Relaxed structures: ZrO2

In ZrO2, one Zr atom in 8 was replaced by Nb, Pd or Hf. All runs used one cell of 24 atoms, in which the atoms and the lattice relaxed.

Nb substituting for Zr in ZrO2 (Pnma), 1 in 8, spin-polarized, relaxed in PBE (VASP):
24
Lattice="-6.5058 4.0422 0.0268 6.5058 4.0422 -0.0268 0.041 -4.0422 -9.7069" pbc="T T T"
O 3.321 1.011 -8.979
O -3.174 1.011 -8.917
Zr -3.221 -1.003 -8.374
Zr 3.284 -1.018 -8.401
O -1.587 -1.039 -7.279
O 1.668 -0.996 -7.299
O 1.668 3.017 -7.299
O -1.587 3.06 -7.279
Zr 0.04 -1.021 -6.19
Zr 0.04 3.042 -6.19
O 0.052 1.011 -5.645
O 0.126 5.053 -5.622
O -0.054 -1.004 -4.049
O -0.054 3.025 -4.049
Zr -0.018 1.011 -3.521
Zr 0.051 5.053 -3.465
O 1.647 1.011 -2.534
O -1.576 5.053 -2.356
O 1.69 5.053 -2.393
O -1.663 1.011 -2.332
Zr -3.257 5.053 -1.353
Nb 3.301 5.053 -1.32
O -3.357 3.026 -0.805
O 3.149 3.037 -0.831

Pd substituting for Zr in ZrO2 (Pnma), 1 in 8, relaxed in PBE (VASP):
24
Lattice="-6.326 3.9934 -0.1398 6.326 3.9934 0.1398 -0.2162 -3.9934 -9.8183" pbc="T T T"
O -3.196 0.998 -9.195
O 3.461 0.998 -9.081
Zr -3.176 -0.999 -8.602
Zr 3.15 -0.997 -8.463
O -1.568 -0.976 -7.46
O -1.568 2.973 -7.46
O 1.618 -0.873 -7.287
O 1.618 2.87 -7.287
Zr -0.053 -0.983 -6.234
Zr -0.053 2.98 -6.234
O 0.124 4.992 -5.69
O -0.083 0.998 -5.629
O -0.361 -1.004 -4.107
O -0.361 3.001 -4.107
Zr -0.351 0.998 -3.481
Zr -0.052 4.992 -3.546
O 1.36 0.998 -2.557
O 1.632 4.992 -2.617
O -1.694 4.992 -2.422
O -1.774 0.998 -2.13
Zr -3.386 4.992 -1.506
Pd 2.853 4.992 -1.1
O -3.531 2.982 -0.882
O 2.795 3.009 -0.742

Hf substituting for Zr in ZrO2 (Pnma), 1 in 8, relaxed in PBE (VASP):
24
Lattice="-6.5202 4.0354 0.0002 6.5202 4.0354 -0.0002 0.0003 -4.0354 -9.766" pbc="T T T"
O -3.251 1.009 -8.983
O 3.269 1.009 -8.988
Zr -3.248 -1.008 -8.421
Zr 3.272 -1.01 -8.421
O -1.611 -1.016 -7.338
O 1.651 -1.002 -7.316
O -1.611 3.034 -7.338
O 1.651 3.019 -7.316
Zr 0.012 -1.009 -6.232
Zr 0.012 3.027 -6.232
O -0.006 1.009 -5.673
O 0.025 5.044 -5.673
O -0.01 -1.009 -4.087
O -0.01 3.027 -4.087
Zr -0.027 1.009 -3.523
Zr 0.004 5.044 -3.523
O -1.643 5.044 -2.453
O -1.659 1.009 -2.433
O 1.605 1.009 -2.433
O 1.622 5.044 -2.414
Zr -3.272 5.044 -1.361
Hf 3.249 5.044 -1.336
O -3.27 3.018 -0.806
O 3.25 3.035 -0.806
